Orthorhombic RuTe5 from first principles

RuTe5 was derived from PtTe5 (Cmmm) by replacing Pt by Ru.

The geometry is from PBEsol (GPAW, 550 eV cutoff) under symmetry constraints. Single-point runs followed with the hybrid HSE06 (VASP). Values from the machine-learned potential MACE-MPA-0 and r2SCAN (VASP) follow a separate relaxation.

Computing times, on virtual CPUs of a shared Intel Xeon server
Method | k-points | One run
PBEsol (GPAW) | 9×6×9 | 2.2 min on 4 CPUs
r2SCAN (VASP) | 9×6×9 | not given
HSE03 (VASP) | 5×3×5 | not given
HSE06 (VASP) | 8×6×8 | not given
MACE-MPA-0 | n/a | under 1 s on 1 CPU
One run is the wall time to compute the 6-atom cell from scratch, at fixed geometry with those k-points, plus any analysis of its bands, orbitals and charges, which differs between methods. HSE06 (VASP) takes its exact exchange from every second k-point along each axis.

HSE06 tends to make a metal's bands too wide and its moments too large, so a GGA is often nearer to measurement. The density of states is a broadened average over interpolated bands, and can be 20% or more from the value at the Fermi level itself.

The crystal is orthorhombic (Cmmm). Its primitive cell in extended XYZ format, in Å:
6
Lattice="4.0115 0 0 0 0 5.8036 2.0058 -7.0319 0" pbc="T T T"
Te 0 0 2.902
Te 2.006 -1.7 0
Te 4.012 -5.332 0
Te 2.006 -2.34 2.902
Te 4.012 -4.692 2.902
Ru 0 0 0

Property | PBEsol | HSE06 | MACE-MPA-0 | r2SCAN
Formation energy (eV/atom) | 0.034 | n/a | −0.026 | 0.051
Volume per atom (Å³) | 27.29 | n/a | 30.10 | 28.54
Density of states at E_F (states/eV per atom) | 0.61 | 0.37 | n/a | 0.60

It has no band gap in PBEsol, and the states at the Fermi level are mainly Te p and Ru d. It has none in HSE06 either. With 11×8×11 k-points in place of 9×6×9, PBEsol gives a density of states at E_F of 0.66 states/eV per atom.

At 0 K, MACE-MPA-0 finds it unstable, with imaginary vibration at the zone centre (down to 69i cm⁻¹). In PBEsol it is unstable against its elements.